Relaxed structures: KSbO3

Films of KSbO3 with (11-20) faces were cut to different thicknesses. Each has the bulk's composition, and bare surfaces. Indices refer to the conventional cell of the ordered crystal (R-3). The in-plane lattice was held at the bulk's, and all atoms relaxed.

The (11-20) surface of KSbO3 (R-3), 5.5 Å film, relaxed in PBE (VASP):
20
Lattice="8.8557 -0.0211 0 -2.0667 6.6454 0 0 0 17.9773" pbc="T T F"
O 6.015 2.216 6.304
K 0.031 1.938 6.74
O -0.812 6.273 6.864
K 5.742 4.849 7.103
O 2.584 6.1 7.149
Sb 5.238 1.317 7.751
Sb 0.734 6.088 7.907
O 0.747 4.064 8.085
O 3.323 1.394 8.271
O 6.688 0.464 8.826
O 5.562 2.828 9.151
O 0.072 1.918 9.707
O 0.581 5.894 9.893
Sb 0.594 3.87 10.07
Sb 7.012 1.974 10.227
O 7.599 3.836 10.828
K 4.442 5.088 10.874
O 2.14 3.685 11.114
K 3.363 1.374 11.238
O 6.235 1.075 11.673

The (11-20) surface of KSbO3 (R-3), 8.2 Å film, relaxed in PBE (VASP):
30
Lattice="8.8557 -0.0211 0 -2.0667 6.6454 0 0 0 20.7216" pbc="T T F"
O 6.279 2.03 6.286
O 0.17 4.885 6.288
K 0.25 2.17 6.812
K 6.376 4.625 6.909
O 3.558 0.86 7.188
Sb 5.496 1.093 7.709
Sb 1.215 5.569 7.689
O 3.247 5.714 7.873
O 7.271 1.01 8.776
O 1.185 3.833 8.797
O 0.14 6.167 9.247
O 4.97 2.114 9.33
O 7.051 4.021 9.61
K 4.376 4.799 10.299
K 2.413 1.826 10.423
Sb 6.756 2.147 10.365
Sb 0.033 4.478 10.357
O -0.262 2.603 11.111
O 1.819 4.51 11.392
O 6.649 0.457 11.474
O 5.604 2.791 11.924
O -0.482 5.614 11.946
O 3.542 0.91 12.848
Sb 5.574 1.055 13.032
Sb 1.293 5.532 13.012
O 3.231 5.764 13.533
K 0.413 2 13.813
K 6.539 4.455 13.909
O 6.619 1.74 14.433
O 0.51 4.594 14.436

The (11-20) surface of KSbO3 (R-3), 11.0 Å film, relaxed in PBE (VASP):
40
Lattice="8.8557 -0.0211 0 -2.0667 6.6454 0 0 0 23.4658" pbc="T T F"
O 6.255 2.053 6.305
O 0.109 4.937 6.324
K 0.193 2.205 6.806
K 6.344 4.65 6.971
O 3.511 0.901 7.303
Sb 5.484 1.096 7.721
Sb 1.177 5.585 7.723
O 3.217 5.717 7.794
O 7.241 0.913 8.787
O 1.234 3.837 8.787
O 5.018 2.161 9.33
O 0.12 6.119 9.316
O 7.106 3.965 9.631
K 4.338 4.828 10.14
K 2.505 1.863 10.188
Sb 6.791 2.092 10.383
Sb 0.085 4.405 10.395
O -0.165 2.467 10.994
O 1.857 4.577 11.414
O 6.51 0.435 11.514
O 5.74 2.856 11.952
O -0.529 5.38 12.052
O 3.559 0.846 12.471
Sb 5.459 1.199 13.082
Sb 1.243 5.553 13.071
K 0.889 1.449 13.278
K 5.845 5.109 13.326
O 3.077 5.972 13.835
O 7.232 1.13 14.136
O 1.208 3.838 14.15
O 5.009 2.378 14.679
O 0.094 6.12 14.679
Sb 6.767 2.195 15.745
O 6.966 4.22 15.672
Sb 0.151 4.373 15.743
O -0.116 2.411 16.163
K 3.839 5.287 16.495
K 3.201 1.107 16.66
O 1.219 5.021 17.142
O 5.995 1.239 17.161
